Cubic Na2KTlF6 from first principles

Na2KTlF6 was modelled from Na2LiInF6 (Fm-3m) by replacing In by Sc, then replacing Li by K, then replacing Sc by Al, then replacing Al by Tl.

Method
Structure relaxed by PBEsol in the program VASP. Also run on that structure: the hybrid HSE06@PBE (GPAW). Relaxed separately: the machine-learned potential SevenNet-l3i5.

Computing times, on virtual CPUs of a shared server
Method | k-points | One run
PBEsol (VASP) | 5×5×5 | not given
MS2 (GPAW) | 5×5×5 | 3.7 min on 2 CPUs
HSE06@PBE (GPAW) | 3×3×3 | 1.8 min on 2 CPUs
SevenNet-l3i5 | n/a | under 1 s on 1 CPU
One run is the wall time to compute the 10-atom cell from scratch, at fixed geometry with those k-points, plus any analysis of its bands, orbitals and charges, which differs between methods.

A machine-learned potential finds that this structure, once disturbed, distorts and gains at least 221 meV per atom. Spin-orbit coupling is left out of the properties listed below, though the crystal holds Tl.

Structure
data_Na2KTlF6
_symmetry_space_group_name_H-M 'Fm-3m'
_symmetry_Int_Tables_number 225
_cell_length_a 9.171
_cell_length_b 9.171
_cell_length_c 9.171
_cell_angle_alpha 90
_cell_angle_beta 90
_cell_angle_gamma 90
loop_
_atom_site_label
_atom_site_fract_x
_atom_site_fract_y
_atom_site_fract_z
K1 0 0 0.5
F1 0 0 0.2348
Na1 0.25 0.25 0.25
Tl1 0 0 0

K has 6 F at 2.43 Å; Tl has 6 F at 2.15 Å.

Stability
At 0 K, PBEsol finds it unstable, with imaginary vibration at the zone centre (down to 132i cm⁻¹).

Properties
Property | Method and value
Band gap (eV) | PBEsol gives 3.42, HSE06@PBE gives 5.29
Formation energy (eV/atom) | PBEsol gives −2.202
Volume per atom (Å³) | PBEsol gives 19.28, SevenNet-l3i5 gives 20.10
Harmonic-mean electron mass (m_e) | PBEsol gives 0.657
Harmonic-mean hole mass (m_e) | PBEsol gives 1.80
Long-wavelength refractive index | PBEsol gives 1.43
Highest TO phonon at Γ (cm⁻¹) | PBEsol gives 501, SevenNet-l3i5 gives 486

In PBEsol the gap is indirect; the valence edge is mainly F p; the conduction edge is mainly Tl s and F p.